Relaxed structures: Ca2Cu3ZnGa4

One point defect at a time was put into Ca2Cu3ZnGa4: Ga-on-Cu antisite (5-fold site); Ca-on-Ga antisite (site 2 of 3). The perfect cell has 30 atoms. Its lattice was held, and the atoms relaxed.

Ca2Cu3ZnGa4 (P-4m2), relaxed in r2SCAN:
{"group": "P-4m2", "cell": {"a": 4.171, "c": 10.178}, "sites": [["Ca", "2g", 0, 0.5, 0.7498], ["Cu", "1a", 0, 0, 0], ["Cu", "2g", 0, 0.5, 0.3711], ["Ga", "1c", 0.5, 0.5, 0.5], ["Ga", "1d", 0, 0, 0.5], ["Ga", "2g", 0, 0.5, 0.1345], ["Zn", "1b", 0.5, 0.5, 0]]}

Ca2Cu3ZnGa4 (P-4m2), relaxed in PBEsol:
{"group": "P-4m2", "cell": {"a": 4.14, "c": 10.145}, "sites": [["Ca", "2g", 0, 0.5, 0.7498], ["Cu", "1a", 0, 0, 0], ["Cu", "2g", 0, 0.5, 0.3703], ["Ga", "1c", 0.5, 0.5, 0.5], ["Ga", "1d", 0, 0, 0.5], ["Ga", "2g", 0, 0.5, 0.135], ["Zn", "1b", 0.5, 0.5, 0]]}

Ca2Cu3ZnGa4 (P-4m2), relaxed in r2SCAN+D3(BJ)-ATM+SOC:
{"group": "P-4m2", "cell": {"a": 4.147, "c": 10.141}, "sites": [["Ca", "2g", 0, 0.5, 0.7498], ["Cu", "1a", 0, 0, 0], ["Cu", "2g", 0, 0.5, 0.3707], ["Ga", "1c", 0.5, 0.5, 0.5], ["Ga", "1d", 0, 0, 0.5], ["Ga", "2g", 0, 0.5, 0.1346], ["Zn", "1b", 0.5, 0.5, 0]]}

A neutral Ga-on-Cu antisite (5-fold site) in Ca2Cu3ZnGa4 (P-4m2), 30-atom cell, relaxed in r2SCAN:
30
Lattice="4.1713 4.1713 0 -8.3425 4.1713 0 0 0 10.1781" pbc="T T T"
Zn -2.214 2.131 0.01
Cu -0.039 4.286 0.017
Zn -6.129 6.211 0.01
Cu -4.132 8.228 0.017
Ga 2.086 4.171 1.314
Ga -6.23 4.146 1.387
Ga -2.113 4.196 1.387
Ca 0 2.086 2.486
Ca -4.172 6.259 2.555
Ca 0.001 6.254 2.555
Cu 2.086 4.171 3.721
Cu -6.259 4.171 3.782
Cu -2.084 4.171 3.782
Ga -2.093 2.068 5.043
Ga 2.093 2.103 5.043
Ga 0.018 4.177 5.048
Ga 4.153 4.165 5.048
Ga -4.171 4.171 5.084
Ga -2.086 6.257 5.084
Cu 0.012 6.244 6.364
Cu -4.183 6.269 6.364
Ga 0 2.086 6.569
Ca -6.252 4.168 7.621
Ca -2.091 4.175 7.621
Ca 2.086 4.171 7.694
Ga -4.209 2.12 8.744
Ga -4.134 6.223 8.744
Ga 0 2.086 9.067
Cu -4.171 4.171 10.166
Zn -2.086 6.257 10.165

A neutral Ga-on-Cu antisite (5-fold site) in Ca2Cu3ZnGa4 (P-4m2), 30-atom cell, relaxed in PBEsol:
30
Lattice="4.1397 4.1397 0 -8.2795 4.1397 0 0 0 10.1453" pbc="T T T"
Zn -2.226 2.132 0.01
Cu -0.055 4.279 0.016
Zn -6.054 6.148 0.01
Cu -4.085 8.14 0.016
Ga 2.07 4.14 1.291
Ga -6.176 4.108 1.398
Ga -2.103 4.171 1.398
Ca 0 2.07 2.464
Ca -4.142 6.214 2.556
Ca 0.002 6.205 2.556
Cu 2.07 4.14 3.684
Cu -6.216 4.144 3.77
Cu -2.064 4.135 3.77
Ga -2.063 2.045 5.026
Ga 2.063 2.094 5.026
Ga 0.025 4.131 5.031
Ga 4.115 4.148 5.031
Ga -4.14 4.14 5.068
Ga -2.07 6.21 5.067
Cu -4.159 6.229 6.336
Cu 0.019 6.19 6.336
Ga 0 2.07 6.586
Ca -6.207 4.139 7.589
Ca -2.073 4.141 7.589
Ca 2.07 4.14 7.686
Ga -4.19 2.115 8.691
Ga -4.09 6.164 8.691
Ga 0 2.07 9.077
Cu -4.14 4.14 10.132
Zn -2.07 6.21 10.132

A neutral Ga-on-Cu antisite (5-fold site) in Ca2Cu3ZnGa4 (P-4m2), 30-atom cell, relaxed in r2SCAN+D3(BJ)-ATM+SOC:
30
Lattice="4.1473 4.1473 0 -8.2946 4.1473 0 0 0 10.1414" pbc="T T T"
Zn -2.2 2.122 0.01
Cu -0.042 4.261 0.016
Zn -6.094 6.172 0.01
Cu -4.105 8.181 0.016
Ga 2.074 4.147 1.306
Ga -6.193 4.121 1.386
Ga -2.101 4.174 1.386
Ca 0 2.074 2.476
Ca -4.149 6.224 2.548
Ca 0.001 6.218 2.548
Cu 2.074 4.147 3.7
Cu -6.223 4.148 3.766
Cu -2.071 4.147 3.766
Ga -2.079 2.055 5.026
Ga 2.079 2.093 5.026
Ga 4.128 4.144 5.031
Ga 0.019 4.151 5.031
Ga -4.147 4.147 5.067
Ga -2.074 6.221 5.066
Cu -4.16 6.235 6.344
Cu 0.013 6.207 6.344
Ga 0 2.074 6.549
Ca -6.216 4.144 7.592
Ca -2.078 4.15 7.592
Ca 2.074 4.147 7.667
Ga -4.185 2.108 8.71
Ga -4.11 6.187 8.71
Ga 0 2.074 9.031
Cu -4.147 4.147 10.131
Zn -2.074 6.221 10.128

A neutral Ca-on-Ga antisite (site 2 of 3) in Ca2Cu3ZnGa4 (P-4m2), 30-atom cell, relaxed in r2SCAN:
{"group": "C222", "cell": {"a": 5.899, "b": 17.697, "c": 10.178}, "sites": [["Ca", "2d", 0, 0, 0.5], ["Ca", "4k", 0.25, 0.25, 0.7651], ["Ca", "8l", 0.2403, 0.4117, 0.2448], ["Cu", "2a", 0, 0, 0], ["Cu", "4g", 0, 0.3439, 0], ["Cu", "4k", 0.25, 0.25, 0.3509], ["Cu", "8l", 0.2235, 0.4047, 0.6292], ["Ga", "2c", 0, 0.5, 0.5], ["Ga", "4h", 0, 0.1717, 0.5], ["Ga", "4h", 0, 0.3199, 0.5], ["Ga", "4k", 0.25, 0.25, 0.1126], ["Ga", "8l", 0.244, 0.0774, 0.8576], ["Zn", "2b", 0, 0.5, 0], ["Zn", "4g", 0, 0.156, 0]]}

A neutral Ca-on-Ga antisite (site 2 of 3) in Ca2Cu3ZnGa4 (P-4m2), 30-atom cell, relaxed in PBEsol:
{"group": "C222", "cell": {"a": 5.854, "b": 17.563, "c": 10.145}, "sites": [["Ca", "2d", 0, 0, 0.5], ["Ca", "4k", 0.25, 0.25, 0.7654], ["Ca", "8l", 0.2408, 0.4116, 0.245], ["Cu", "2a", 0, 0, 0], ["Cu", "4g", 0, 0.3443, 0], ["Cu", "4k", 0.25, 0.25, 0.3499], ["Cu", "8l", 0.2241, 0.4048, 0.6298], ["Ga", "2c", 0, 0.5, 0.5], ["Ga", "4h", 0, 0.1715, 0.5], ["Ga", "4h", 0, 0.3202, 0.5], ["Ga", "4k", 0.25, 0.25, 0.1125], ["Ga", "8l", 0.2443, 0.0771, 0.8572], ["Zn", "2b", 0, 0.5, 0], ["Zn", "4g", 0, 0.1556, 0]]}

A neutral Ca-on-Ga antisite (site 2 of 3) in Ca2Cu3ZnGa4 (P-4m2), 30-atom cell, relaxed in r2SCAN+D3(BJ)-ATM+SOC:
{"group": "C222", "cell": {"a": 5.865, "b": 17.596, "c": 10.141}, "sites": [["Ca", "2d", 0, 0, 0.5], ["Ca", "4k", 0.25, 0.25, 0.7652], ["Ca", "8l", 0.2408, 0.4118, 0.2453], ["Cu", "2a", 0, 0, 0], ["Cu", "4g", 0, 0.3442, 0], ["Cu", "4k", 0.25, 0.25, 0.3502], ["Cu", "8l", 0.2239, 0.4048, 0.6294], ["Ga", "2c", 0, 0.5, 0.5], ["Ga", "4h", 0, 0.1718, 0.5], ["Ga", "4h", 0, 0.32, 0.5], ["Ga", "4k", 0.25, 0.25, 0.1124], ["Ga", "8l", 0.244, 0.0773, 0.8573], ["Zn", "2b", 0, 0.5, 0], ["Zn", "4g", 0, 0.1558, 0]]}
